Computed properties of Cu3BiS4 (P-43m)

This crystal was built from Cu3AsS4 (P-43m) by replacing As by Bi.

Structure relaxed by r2SCAN in the program VASP. Also run on that structure: the hybrid HSE06 (VASP). Relaxed separately: PBEsol (VASP) and the machine-learned potential MACE-MPA-0.

Computing times, on virtual CPUs of a shared Intel Xeon server
Method | k-points | One run
r2SCAN (VASP) | 7×7×7 | not given
r2SCAN (GPAW) | 7×7×7 | 3.4 min on 2 CPUs
PBEsol (VASP) | 7×7×7 | not given
TM (VASP) | 7×7×7 | not given
SCAN (VASP) | 7×7×7 | not given
HSE06 (VASP) | 6×6×6 | not given
MACE-MPA-0 | n/a | under 1 s on 1 CPU
One run is the wall time to compute the 8-atom cell from scratch, at fixed geometry with those k-points, plus any analysis of its bands, orbitals and charges, which differs between methods. HSE06 (VASP) takes its exact exchange from every second k-point along each axis.

The formation energy's elemental references include the S8 molecule. HSE06 tends to make a metal's bands too wide and its moments too large, so a GGA is often nearer to measurement. The density of states is a broadened average over interpolated bands, and can be 20% or more from the value at the Fermi level itself.

The crystal is cubic (P-43m). Its primitive cell in POSCAR format:
Cu3BiS4
1.0
5.45 0 0
0 5.45 0
0 0 5.45
S Cu Bi
4 3 1
Direct
0.2749 0.2749 0.2749
0.2749 0.7251 0.7251
0.7251 0.7251 0.2749
0.7251 0.2749 0.7251
0 0.5 0.5
0.5 0 0.5
0.5 0.5 0
0 0 0

Property | Method and value
Formation energy (eV/atom) | r2SCAN gives −0.291, PBEsol gives −0.236, MACE-MPA-0 gives −0.216
Volume per atom (Å³) | r2SCAN gives 20.24, PBEsol gives 19.74, MACE-MPA-0 gives 20.49
Bulk modulus (GPa) | MACE-MPA-0 gives 59
Density of states at E_F (states/eV per atom) | r2SCAN gives 0.59, HSE06 gives 0.24, PBEsol gives 0.61

It has no band gap in r2SCAN, and the states at the Fermi level are mainly Cu d and S p. It has none in HSE06 either.

At 0 K, MACE-MPA-0 finds no imaginary vibration in a supercell of 64 atoms.